Relaxed structures: In3Al5PAs7

One point defect at a time was put into In3Al5PAs7: Al-on-As antisite (site 7 of 7); P interstitial. The perfect cell has 48 atoms. Its lattice was held, and the atoms relaxed.

A neutral Al-on-As antisite (site 7 of 7) in In3Al5PAs7 (Cm), 48-atom cell, spin-polarized, relaxed in r2SCAN:
48
Lattice="6.157 -3.5548 -0.002 0.0006 -7.1085 -0.001 0.0063 2.3657 -26.9403" pbc="T T T"
As 4.107 -2.453 -26.273
As 0.028 -2.465 -26.214
As 2.029 1.089 -26.211
Al 2.046 -5.991 -23.758
Al 0.013 -2.436 -23.759
Al 4.108 -2.428 -23.797
As 4.108 -7.17 -23.013
As 2.066 -3.616 -23.005
As 6.149 -3.617 -23.006
In 4.108 -7.147 -20.376
In 2.062 -3.59 -20.369
In 6.154 -3.591 -20.37
As 0.005 -4.771 -19.366
As 4.108 -4.779 -19.359
As 2.054 -1.217 -19.366
In 6.16 -8.297 -16.754
In 2.057 -1.188 -16.752
In 4.108 -4.744 -16.745
As 2.054 -5.926 -15.745
As 0.006 -2.372 -15.744
As 4.108 -2.371 -15.744
Al 2.055 -5.908 -13.305
Al 0.006 -2.353 -13.304
Al 4.109 -2.356 -13.303
P 4.109 -7.089 -12.641
P 2.056 -3.537 -12.628
P 0.005 0.017 -12.627
In 4.109 -7.066 -10.085
In 2.053 -3.517 -10.066
In 0.007 0.037 -10.065
As 6.151 -8.253 -9.064
As 4.108 -4.698 -9.062
As 2.067 -1.144 -9.061
Al 6.145 -8.236 -6.625
Al 4.109 -4.672 -6.622
Al 2.075 -1.126 -6.622
As 2.044 -5.856 -5.879
As 0.018 -2.301 -5.882
As 4.109 -2.315 -5.799
Al 2.009 -5.79 -3.423
Al 0.055 -2.241 -3.429
Al 4.113 -2.431 -3.304
Al 4.109 -7.05 -2.592
As 2.005 -3.5 -2.558
As 0.05 0.045 -2.557
Al 2.041 -3.624 -0.098
Al 0.005 -0.071 -0.097
Al 4.1 -7.246 -0.002

A neutral Al-on-As antisite (site 7 of 7) in In3Al5PAs7 (Cm), 48-atom cell, spin-polarized, relaxed in PBEsol:
48
Lattice="6.1482 -3.5496 -0.0014 0.0006 -7.0982 -0.0007 0.0044 2.3634 -26.845" pbc="T T T"
As 4.099 -2.46 -26.175
As 0.026 -2.471 -26.111
As 2.023 1.077 -26.109
Al 2.039 -5.989 -23.66
Al 0.013 -2.439 -23.66
Al 4.1 -2.428 -23.703
As 4.1 -7.162 -22.922
As 2.064 -3.617 -22.913
As 6.135 -3.618 -22.913
In 4.101 -7.138 -20.297
In 2.059 -3.587 -20.289
In 6.141 -3.588 -20.29
As 0.004 -4.765 -19.295
As 4.1 -4.774 -19.282
As 2.049 -1.216 -19.295
In 6.15 -8.283 -16.693
In 4.102 -4.737 -16.681
In 2.054 -1.185 -16.692
As 2.049 -5.916 -15.691
As 0.007 -2.366 -15.69
As 4.102 -2.366 -15.69
Al 2.05 -5.895 -13.253
Al 0.007 -2.345 -13.253
Al 4.102 -2.348 -13.25
P 4.103 -7.074 -12.607
P 2.053 -3.528 -12.589
P 0.004 0.021 -12.588
In 4.104 -7.048 -10.065
In 2.051 -3.506 -10.041
In 0.008 0.043 -10.04
As 6.141 -8.234 -9.046
As 4.103 -4.685 -9.042
As 2.066 -1.135 -9.045
Al 6.133 -8.214 -6.609
Al 4.103 -4.658 -6.604
Al 2.074 -1.115 -6.609
As 2.039 -5.838 -5.872
As 0.02 -2.288 -5.874
As 4.103 -2.302 -5.784
Al 2.01 -5.792 -3.42
Al 0.044 -2.244 -3.423
Al 4.102 -2.426 -3.3
Al 4.103 -7.031 -2.556
As 2.003 -3.496 -2.548
As 0.05 0.051 -2.547
Al 2.038 -3.631 -0.085
Al 0.004 -0.082 -0.084
Al 4.093 -7.248 -0.003

A neutral P interstitial in In3Al5PAs7 (Cm), 48-atom cell, relaxed in r2SCAN:
49
Lattice="6.157 -3.5548 -0.002 0.0006 -7.1085 -0.001 0.0063 2.3657 -26.9403" pbc="T T T"
As 4.122 -2.546 -26.408
As 6.143 -6.1 -26.315
As 2.048 1.035 -26.292
Al 4.354 -2.747 -24.009
Al 0.143 -2.699 -23.872
Al 1.905 -5.927 -23.844
As 2.272 -3.584 -23.064
As 0.139 -0.383 -23.025
P 5.292 -8.145 -22.816
As 3.918 -6.374 -22.605
In 2.101 -3.409 -20.416
In 6.134 -3.417 -20.424
In 4.07 -6.809 -20.007
As 0.033 -4.59 -19.386
As 2.005 -1.057 -19.326
As 4.118 -4.418 -19.15
In 0.064 -4.64 -16.763
In 2.071 -1.1 -16.706
In 4.143 -4.58 -16.557
As 2.076 -5.839 -15.691
As 0.04 -2.297 -15.682
As 4.158 -2.195 -15.66
Al 2.072 -5.865 -13.254
Al 0.032 -2.315 -13.247
Al 4.134 -2.285 -13.235
P 4.129 -7.04 -12.568
P 2.084 -3.499 -12.584
P 0.023 0.054 -12.584
In 4.123 -7.108 -10.02
In 2.073 -3.56 -10.032
In 0.02 -0.006 -10.032
As 0.02 -4.75 -9.027
As 4.125 -4.744 -9.023
As 2.069 -1.196 -9.025
Al 0.014 -4.801 -6.597
Al 4.12 -4.8 -6.597
Al 2.064 -1.245 -6.595
As 2.068 -5.987 -5.831
As 0.013 -2.439 -5.829
As 4.115 -2.438 -5.834
Al 2.065 -6.028 -3.38
Al 0.01 -2.484 -3.378
Al 4.11 -2.486 -3.386
As 4.112 -7.237 -2.62
As 2.059 -3.666 -2.584
As 0.014 -0.113 -2.627
Al 4.095 -7.279 -0.174
Al 0.008 -0.151 -0.184
Al 2.03 -3.707 -0.125

A neutral P interstitial in In3Al5PAs7 (Cm), 48-atom cell, relaxed in PBEsol:
49
Lattice="6.1482 -3.5496 -0.0014 0.0006 -7.0982 -0.0007 0.0044 2.3634 -26.845" pbc="T T T"
As 4.109 -2.546 -26.297
As 6.124 -6.11 -26.216
As 2.029 1.027 -26.179
Al 4.401 -2.784 -23.901
Al 0.179 -2.797 -23.788
Al 1.863 -5.93 -23.726
As 2.319 -3.608 -22.955
As 0.17 -0.479 -22.953
P 5.332 -1.105 -22.653
As 3.976 -6.347 -22.589
In 6.107 -3.39 -20.405
In 2.089 -3.397 -20.34
In 4.043 -6.774 -20.001
As 0.012 -4.573 -19.335
As 1.993 -1.034 -19.275
As 4.124 -4.4 -19.085
In 0.062 -4.606 -16.724
In 2.07 -1.072 -16.667
In 4.138 -4.55 -16.5
As 2.07 -5.807 -15.643
As 0.047 -2.272 -15.631
As 4.154 -2.161 -15.609
Al 2.062 -5.839 -13.202
Al 0.025 -2.292 -13.194
Al 4.12 -2.263 -13.182
P 4.116 -7.01 -12.527
P 2.074 -3.476 -12.545
P 0.014 0.073 -12.547
In 4.109 -7.083 -9.988
In 2.063 -3.542 -10.001
In 0.012 0.008 -10.005
As 0.012 -4.731 -9.003
As 4.113 -4.723 -8.997
As 2.058 -1.181 -9
Al 0.006 -4.792 -6.571
Al 4.107 -4.789 -6.569
Al 2.052 -1.24 -6.568
As 2.058 -5.975 -5.809
As 0.005 -2.434 -5.808
As 4.1 -2.431 -5.813
Al 2.058 -6.024 -3.356
Al 0.004 -2.49 -3.356
Al 4.095 -2.488 -3.364
As 4.1 -7.234 -2.595
As 2.05 -3.667 -2.559
As 0.006 -0.121 -2.622
Al 0.004 -0.167 -0.181
Al 4.075 -7.277 -0.145
Al 2.018 -3.709 -0.098
